Relaxed structures: LaNi2B2C

One point defect at a time was put into LaNi2B2C: B vacancy; Ni-on-B antisite; C vacancy. The perfect cell has 30 atoms. Its lattice was held, and the atoms relaxed.

A neutral B vacancy in LaNi2B2C (I4/mmm), 30-atom cell, relaxed in PBEsol (VASP):
{"group": "I4", "cell": {"a": 8.386, "c": 9.708}, "sites": [["B", "2a", 0, 0, 0.545], ["B", "8c", 0.0979, 0.7048, 0.0467], ["B", "8c", 0.101, 0.6995, 0.3531], ["C", "2a", 0, 0, 0.6988], ["C", "8c", 0.0993, 0.6988, 0.2001], ["La", "2a", 0, 0, 0.2056], ["La", "8c", 0.1, 0.7027, 0.6988], ["Ni", "4b", 0, 0.5, 0.4496], ["Ni", "8c", 0.1003, 0.2025, 0.4491], ["Ni", "8c", 0.1012, 0.2024, 0.9518]]}

A neutral C vacancy in LaNi2B2C (I4/mmm), 30-atom cell, relaxed in PBEsol (VASP):
{"group": "I4/m", "cell": {"a": 8.386, "c": 9.708}, "sites": [["B", "4e", 0, 0, 0.3193], ["B", "16i", 0.0992, 0.6993, 0.153], ["C", "8h", 0.0964, 0.6979, 0], ["La", "2a", 0, 0, 0], ["La", "8h", 0.1009, 0.7025, 0.5], ["Ni", "4d", 0, 0.5, 0.25], ["Ni", "16i", 0.1002, 0.1985, 0.2523]]}
